Relaxed structures: Ga6P5Sb

One point defect at a time was put into Ga6P5Sb: P vacancy (site 1 of 3); Ga-on-P antisite (site 3 of 3). The perfect cell has 36 atoms. Its lattice was held, and the atoms relaxed.

Ga6P5Sb (Cm), relaxed in r2SCAN:
{"group": "Cm", "cell": {"a": 6.797, "b": 11.781, "c": 6.865, "beta": 109.15}, "sites": [["Ga", "2a", 0.1003, 0, 0.3078], ["Ga", "2a", 0.2036, 0, 0.6853], ["Ga", "4b", 0.1022, 0.3287, 0.308], ["Ga", "4b", 0.2435, 0.3171, 0.6873], ["P", "2a", 0.23, 0.5, 0.2009], ["P", "4b", 0.1101, 0.1652, 0.8282], ["P", "4b", 0.2237, 0.1652, 0.1712], ["Sb", "2a", 0.107, 0.5, 0.8168]]}

A neutral P vacancy (site 1 of 3) in Ga6P5Sb (Cm), 36-atom cell, relaxed in r2SCAN:
35
Lattice="-1.14 -5.8905 -6.4863 -1.14 5.8905 -6.4863 9.0563 0 -6.4752" pbc="T T T"
Ga 6.643 0.213 -17.381
Ga 7.015 3.731 -14.974
Ga 6.624 -0.004 -14.945
Sb 2.218 0.001 -14.182
P 5.643 -1.951 -14.091
P 5.661 1.977 -14.109
P 5.66 -1.942 -11.861
P 5.684 1.966 -11.893
P 2.199 -0.02 -11.686
Ga 4.512 -3.863 -10.987
Ga 7.922 -2.01 -10.952
Ga 4.505 0.006 -10.992
Ga 7.958 2.033 -11.003
Ga 4.528 3.867 -10.984
Ga 1.214 -2.06 -10.936
Ga 1.127 2.012 -10.944
Ga 4.617 -3.747 -8.527
Ga 1.224 -2.189 -8.485
Ga 4.336 0.014 -8.548
Ga 8.036 2.18 -8.522
Ga 1.142 2.27 -8.47
Ga 4.607 3.744 -8.515
Sb 6.807 -0.015 -7.754
Sb 0.034 0.002 -7.71
P 0.004 -3.998 -7.633
P 3.411 -1.947 -7.612
P 3.364 1.95 -7.621
P -0.04 3.907 -7.267
P 0.013 -3.938 -5.416
P 3.406 -1.962 -5.381
P 3.387 1.915 -5.4
P 6.753 -0.001 -5.251
P -0.014 0.008 -5.219
Ga 2.246 -0.037 -4.461
Ga 2.01 -0.167 -1.992

A neutral P vacancy (site 1 of 3) in Ga6P5Sb (Cm), 36-atom cell, relaxed in PBEsol:
35
Lattice="-1.1368 -5.87 -6.4695 -1.1368 5.87 -6.4695 9.0229 0 -6.457" pbc="T T T"
Ga 6.645 0.155 -17.36
Ga 6.597 -0.009 -14.915
Ga 7.015 3.712 -14.919
P 5.624 -1.947 -14.051
Sb 2.197 0.001 -14.143
P 5.638 1.973 -14.08
P 5.676 1.966 -11.867
P 5.644 -1.932 -11.82
P 2.184 -0.016 -11.643
Ga 4.497 -3.85 -10.961
Ga 4.496 0.013 -10.969
Ga 7.984 2.134 -11.045
Ga 4.512 3.858 -10.964
Ga 1.159 -2.052 -10.929
Ga 7.903 -1.992 -10.916
Ga 1.11 2.012 -10.909
Ga 4.598 -3.731 -8.51
Ga 1.218 -2.205 -8.474
Ga 4.308 0.014 -8.533
Ga 8.013 2.186 -8.536
Ga 4.592 3.728 -8.491
Ga 1.126 2.277 -8.426
Sb 6.785 -0.013 -7.759
Sb 0.04 -0.009 -7.696
P -0.002 -4.002 -7.612
P 3.393 -1.941 -7.595
P 3.346 1.941 -7.593
P -0.054 3.866 -7.12
P 0.009 -3.925 -5.398
P 3.389 -1.956 -5.361
P 3.369 1.903 -5.372
P 6.733 0.002 -5.253
P -0.019 0.032 -5.204
Ga 2.227 -0.048 -4.441
Ga 1.977 -0.206 -1.96

A neutral Ga-on-P antisite (site 3 of 3) in Ga6P5Sb (Cm), 36-atom cell, relaxed in r2SCAN:
36
Lattice="-1.14 -5.8905 -6.4863 -1.14 5.8905 -6.4863 9.0563 0 -6.4752" pbc="T T T"
Ga 6.736 0 -17.435
Ga 6.639 0 -15.003
P 5.697 -1.966 -14.12
P 5.697 1.966 -14.12
Sb 2.458 0 -14.038
P 5.655 -1.963 -11.911
P 5.655 1.963 -11.911
Ga 1.956 0 -11.497
Ga 4.574 0 -11.093
Ga 4.503 -3.868 -10.995
Ga 7.913 -1.997 -10.972
Ga 7.913 1.997 -10.972
Ga 4.503 3.868 -10.995
Ga 1.078 -2.145 -10.928
Ga 1.078 2.145 -10.928
Ga 4.258 0 -8.579
Ga 4.644 -3.732 -8.547
Ga 1.195 -2.233 -8.496
Ga 8.057 -2.117 -8.518
Ga 8.057 2.117 -8.518
Ga 1.195 2.233 -8.496
Ga 4.644 3.732 -8.547
Sb 0.047 0 -7.704
Sb 6.754 0 -7.714
P 3.379 -1.969 -7.613
P 3.379 1.969 -7.613
P 0.012 -3.991 -7.525
P 0.012 3.991 -7.525
P 3.388 -1.913 -5.385
P 3.388 1.913 -5.385
P -0.043 -3.94 -5.322
P -0.043 3.94 -5.322
P -0.014 0 -5.201
P 6.741 0 -5.206
Ga 2.275 0 -4.473
Ga 2.208 0 -1.977

A neutral Ga-on-P antisite (site 3 of 3) in Ga6P5Sb (Cm), 36-atom cell, relaxed in PBEsol:
36
Lattice="-1.1368 -5.87 -6.4695 -1.1368 5.87 -6.4695 9.0229 0 -6.457" pbc="T T T"
Ga 6.715 0 -17.383
Ga 6.606 0 -14.96
P 5.668 -1.956 -14.076
P 5.668 1.956 -14.076
Sb 2.408 0 -13.998
P 5.626 -1.953 -11.869
P 5.626 1.953 -11.869
Ga 2.003 0 -11.45
Ga 4.485 -3.856 -10.964
Ga 4.546 0 -11.044
Ga 4.485 3.856 -10.964
Ga 1.062 -2.143 -10.902
Ga 7.873 -1.989 -10.947
Ga 7.873 1.989 -10.947
Ga 1.062 2.143 -10.902
Ga 4.269 0 -8.563
Ga 4.624 -3.723 -8.525
Ga 1.201 -2.229 -8.476
Ga 8.03 -2.117 -8.498
Ga 8.03 2.117 -8.498
Ga 1.201 2.229 -8.476
Ga 4.624 3.723 -8.525
Sb 0.047 0 -7.699
Sb 6.739 0 -7.68
P 3.374 -1.958 -7.594
P 3.374 1.958 -7.594
P 0.012 -3.98 -7.51
P 0.012 3.98 -7.51
P 3.378 -1.906 -5.375
P 3.378 1.906 -5.375
P -0.041 -3.931 -5.308
P -0.041 3.931 -5.308
P -0.025 0 -5.199
P 6.725 0 -5.177
Ga 2.248 0 -4.468
Ga 2.193 0 -1.997
